Crystal record: Co3Tl2O8 (C2/m)

Co3Tl2O8 was modelled from Co3In2O8 (C2/m) by replacing In by Tl.

Structure relaxed by r2SCAN in our DFT code. Also run on that structure: OFR2 (VASP). Relaxed separately: PBEsol (our DFT code) and the machine-learned potential PET-OMat-S.

Computing times, on virtual CPUs of a shared AMD EPYC server
Method | k-points | One run
r2SCAN (our DFT code) | 7×7×7 | 2 min on 2 CPUs
PBEsol (our DFT code) | 7×7×7 | 82 s on 2 CPUs
OFR2 (VASP) | 7×7×7 | not given
r2SCAN+rVV10 (our DFT code) | 7×7×7 | 89 s on 2 CPUs
HSE06 (our DFT code) | 7×7×7 | 2.1 min on 16 CPUs
PET-OMat-S | n/a | under 1 s on 1 CPU
PBEsol+DMFT (w2dynamics) | 8×6×6 | not given
One run is the wall time to compute the 13-atom cell from scratch, at fixed geometry with those k-points, plus any analysis of its bands, orbitals and charges, which differs between methods. DMFT's k-points and times are for primitive cells, which can have fewer atoms, and one run covers its bands and all the iterations of its loop.

r2SCAN often misses the gap of magnetic compounds like this one. OFR2 is an orbital-free form of r2SCAN, made for metals, which takes the density's Laplacian in place of the kinetic energy density. The density of states is a broadened average over interpolated bands, and can be 20% or more from the value at the Fermi level itself. The spins were started parallel, and another order may lie lower.

The crystal is monoclinic (C2/m). Its primitive cell in fractional coordinates:
a, b, c = 6.075, 6.075, 4.891 Å; α, β, γ = 106.6°, 106.6°, 56.75°
O 0.0954 0.0954 0.4034
O 0.9046 0.9046 0.5966
O 0.3976 0.3976 0.5429
O 0.6024 0.6024 0.4571
O 0.885 0.3226 0.8878
O 0.115 0.6774 0.1122
O 0.6774 0.115 0.1122
O 0.3226 0.885 0.8878
Co 0 0 0
Co 0.7473 0.2527 0.5
Co 0.2527 0.7473 0.5
Tl 0.2798 0.2798 0.8316
Tl 0.7202 0.7202 0.1684

At 0 K, PBEsol finds no imaginary vibration at the zone centre.

Property | r2SCAN | PBEsol | PET-OMat-S | OFR2
Formation energy (eV/atom) | −1.096 | −0.984 | n/a | n/a
Spin moment per atom (μB) | 0.08 | 0.07 | n/a | 0.07
Volume per atom (Å³) | 10.98 | 11.02 | 11.41 | n/a
Bulk modulus (GPa) | 174 | 155 | 140 | n/a
Density of states within 0.4 eV of E_F (states/eV per atom) | 0.54 | 0.65 | n/a | 0.64
Shear modulus (GPa) | 60 | 57 | 56 | n/a
Debye temperature from elasticity (K) | 405 | 395 | 393 | n/a

It has no band gap in r2SCAN, and the states at the Fermi level are mainly Co d. Dynamical mean-field theory (PBEsol+DMFT in w2dynamics; U = 8.1 eV and J = 0.88 eV on Co d; a static U of 8 eV on O p) describes the paramagnet at 600 K. Such results depend on U and J, and some true Mott insulators stay metals. The paramagnet is a Fermi liquid. It has a mass enhancement of 1.6 and no large unscreened d moment.